Computed properties of LaYCu2O4 (P-3m1)

The starting structure is a calculated one from the Open Quantum Materials Database.

How was it computed?
We optimised the atoms and lattice with plane-wave HSE06 in VASP, keeping the symmetry. We then ran RPA@r2SCAN (VASP) on the result. For comparison we relaxed it with r2SCAN (VASP) and the machine-learned potential SevenNet-l3i5.

Computing times, on virtual CPUs of a shared Intel Xeon server
Method | k-points | One run
HSE06 (VASP) | 4×4×1 | 7.6 min on 2 CPUs
r2SCAN (VASP) | 8×8×2 | 4.6 min on 2 CPUs
SCAN (VASP) | 8×8×2 | 3.7 min on 2 CPUs
DSH (VASP) | 4×4×1 | 6.3 min on 2 CPUs
RPA@r2SCAN (VASP) | n/a | 90 min on 16 CPUs
HSE06+BSE (VASP) | 8×8×2 | 9.9 min on 16 CPUs
SevenNet-l3i5 | n/a | under 1 s on 1 CPU
One run is the wall time to compute the 8-atom cell from scratch, at fixed geometry with those k-points, plus any analysis of its bands, orbitals and charges, which differs between methods. One run of DSH (VASP) leaves out the run for its permittivity. Semilocal runs correct the energies, forces and stresses of HSE06 (VASP) for a coarse k-mesh, and a single run's time leaves them out. The time of a method with +BSE in its name includes its semilocal bands and screening, but not the run whose gap it borrows. The RPA's time for a cell covers about twenty starts of its program, on the primitive cell and several k-meshes, which count as one run.

The RPA's numerical error is about 5 meV per atom in a crystal with a clear gap and 15 in one without, or at times three times that, so it doesn't resolve smaller differences. The HSE06 k-mesh is coarse, which can put its gap about 0.1 eV off.

Where are the atoms?
The crystal is trigonal (P-3m1). Its primitive cell in extended XYZ format, in Å:
8
Lattice="3.6802 0 0 -1.8401 3.1872 0 0 0 11.41" pbc="T T T"
O 0 2.125 1.11
O 1.84 1.062 10.3
O 0 2.125 4.747
O 1.84 1.062 6.663
Cu 0 2.125 2.929
Cu 1.84 1.062 8.481
Y 0 0 5.705
La 0 0 0

La has 6 O at 2.40 Å; Y has 6 O at 2.33 Å.

What does the calculation predict?
Property | HSE06 | r2SCAN | RPA@r2SCAN | SevenNet-l3i5
Band gap (eV) | 3.94 | 2.92 | n/a | n/a
Formation energy (eV/atom) | −2.503 | −2.561 | −2.526 | −2.335
Volume per atom (Å³) | 16.73 | 16.74 | n/a | 17.08
Bulk modulus (GPa) | 116 | 117 | n/a | 107
Harmonic-mean electron mass (m_e) | n/a | 0.872 | n/a | n/a
Shear modulus (GPa) | 32 | 29 | n/a | 27
Debye temperature from elasticity (K) | 326 | 309 | n/a | 299

What is known of its stability?
At 0 K, PBEsol in the program VASP finds no imaginary vibration at the zone centre.